Crystal record: HfTiAl3C4 (P-6m2)

HfTiAl3C4 was derived from HfZrAl3C4 (P-6m2; itself made from Hf2Al3C4 by substitution) by replacing Zr by Ti.

Method
PBEsol: plane-wave DFT, gave the structure
PET-OMat-S: machine-learned potential, relaxed for itself

Computing times, on virtual CPUs of a shared Intel Xeon (Granite Rapids) server
Method | k-points | One run
PBEsol | 12×12×2 | 2.6 min on 1 CPU
PET-OMat-S | n/a | under 1 s on 1 CPU
One run is the wall time to compute the 18-atom cell from scratch, at fixed geometry with those k-points, plus any analysis of its bands, orbitals and charges, which differs between methods.

The density of states is a broadened average over interpolated bands, and can be 20% or more from the value at the Fermi level itself. The formation energy's elemental references include diamond-cubic C.

Structure
The crystal is hexagonal (P-6m2). Its primitive cell in fractional coordinates:
a, b, c = 3.277, 3.277, 21.55 Å; α, β, γ = 90°, 90°, 120°
C 0.6667 0.3333 0.3739
C 0.3333 0.6667 0.127
C 0 0 0
C 0.3333 0.6667 0.873
C 0 0 0.7441
C 0.6667 0.3333 0.6261
C 0 0 0.2559
C 0 0 0.5
Al 0 0 0.9061
Al 0 0 0.0939
Al 0 0 0.5939
Al 0 0 0.4061
Al 0.6667 0.3333 0.5
Al 0.3333 0.6667 0
Ti 0.3333 0.6667 0.6903
Ti 0.3333 0.6667 0.3097
Hf 0.6667 0.3333 0.8026
Hf 0.6667 0.3333 0.1974

Properties
Property | PBEsol | PET-OMat-S
Formation energy (eV/atom) | −0.477 | −0.481
Volume per atom (Å³) | 11.14 | 11.38
Bulk modulus (GPa) | n/a | 188
Density of states within 0.4 eV of E_F (states/eV per atom) | 0.13 | n/a

It has no band gap in PBEsol, and the states at the Fermi level are mainly Ti d and Hf d.

Stability
At 0 K, PET-OMat-S finds it unstable, with imaginary vibration in a supercell of 72 atoms (down to 60i cm⁻¹).